Tetragonal Ca3Hf2S7 from first principles

Ca3Hf2S7 was built from Ba3Hf2Se7 (I4/mmm) by replacing Ba by Ca, then replacing Se by S.

Method
We optimised the atoms and lattice with plane-wave r2SCAN in VASP, keeping the symmetry. We then ran the hybrid HSE06 (VASP) on the result. For comparison we relaxed it with PBEsol (VASP) and the machine-learned potential MACE-MPA-0.

Computing times, on virtual CPUs of a shared Intel Xeon server
Method | k-points | One run
r2SCAN (VASP) | 6×6×6 | 4.2 min on 2 CPUs
PBEsol (VASP) | 6×6×6 | 4 min on 1 CPU
MVS (VASP) | 6×6×6 | 7.5 min on 2 CPUs
HSE06 (VASP) | 4×4×4 | 26 min on 16 CPUs
MACE-MPA-0 | n/a | under 1 s on 1 CPU
One run is the wall time to compute the 12-atom cell from scratch, at fixed geometry with those k-points, plus any analysis of its bands, orbitals and charges, which differs between methods.

A machine-learned potential finds that this structure, once disturbed, distorts and gains at least 175 meV per atom. The formation energy's elemental references include the S8 molecule.

Structure
Tetragonal, I4/mmm (No. 139), with a = 4.909 Å, c = 23.855 Å
S 2b (0, 0, 1/2), 4e (0, 0, 0.2918), 8g (0, 1/2, 0.1003)
Ca 2a (0, 0, 0), 4e (0, 0, 0.1783)
Hf 4e (0, 0, 0.3932)

Hf has 6 S at 2.42 to 2.55 Å.

Stability
At 0 K, MACE-MPA-0 finds it unstable, with imaginary vibration at the zone centre (down to 129i cm⁻¹).

Properties
Property | Method and value
Band gap (eV) | r2SCAN gives 0.60, HSE06 gives 1.04, PBEsol gives 0.09
Formation energy (eV/atom) | r2SCAN gives −1.893, PBEsol gives −1.665, MACE-MPA-0 gives −1.638
Volume per atom (Å³) | r2SCAN gives 23.95, PBEsol gives 23.33, MACE-MPA-0 gives 24.05
Harmonic-mean electron mass (m_e) | r2SCAN gives 0.270
Harmonic-mean hole mass (m_e) | r2SCAN gives 0.67

In r2SCAN the gap is indirect; the valence edge is mainly S p; the conduction edge is mainly Hf d.